Relaxed structures: UIn3

In UIn3, one In atom in 24 was replaced by Al, Si or Ga. All runs used one cell of 32 atoms, in which the atoms and the lattice relaxed.

Al substituting for In in UIn3 (Pm-3m), 1 in 24, spin-polarized, relaxed in PBEsol:
{"group": "P4/mmm", "cell": {"a": 9.08, "c": 9.118}, "sites": [["Al", "1d", 0.5, 0.5, 0.5], ["In", "1a", 0, 0, 0], ["In", "1b", 0, 0, 0.5], ["In", "1c", 0.5, 0.5, 0], ["In", "2e", 0, 0.5, 0.5], ["In", "2f", 0, 0.5, 0], ["In", "8s", 0, 0.2507, 0.2509], ["In", "8t", 0.2534, 0.5, 0.2515], ["U", "4j", 0.25, 0.25, 0], ["U", "4k", 0.2532, 0.2532, 0.5]]}

Si substituting for In in UIn3 (Pm-3m), 1 in 24, spin-polarized, relaxed in PBEsol:
{"group": "P4/mmm", "cell": {"a": 9.026, "c": 9.181}, "sites": [["In", "1a", 0, 0, 0], ["In", "1b", 0, 0, 0.5], ["In", "1c", 0.5, 0.5, 0], ["In", "2e", 0, 0.5, 0.5], ["In", "2f", 0, 0.5, 0], ["In", "8s", 0, 0.2502, 0.2537], ["In", "8t", 0.2524, 0.5, 0.2469], ["Si", "1d", 0.5, 0.5, 0.5], ["U", "4j", 0.2486, 0.2486, 0], ["U", "4k", 0.2618, 0.2618, 0.5]]}

Ga substituting for In in UIn3 (Pm-3m), 1 in 24, spin-polarized, relaxed in PBEsol:
{"group": "Cmmm", "cell": {"a": 12.827, "b": 12.829, "c": 9.135}, "sites": [["Ga", "2d", 0, 0, 0.5], ["In", "2a", 0, 0, 0], ["In", "2b", 0, 0.5, 0], ["In", "2c", 0, 0.5, 0.5], ["In", "4e", 0.25, 0.25, 0], ["In", "4f", 0.25, 0.25, 0.5], ["In", "16r", 0.1237, 0.1237, 0.2502], ["In", "16r", 0.1252, 0.3748, 0.2515], ["U", "4g", 0.2497, 0.5, 0], ["U", "4h", 0.2452, 0, 0.5], ["U", "4i", 0, 0.2503, 0], ["U", "4j", 0, 0.2452, 0.5]]}
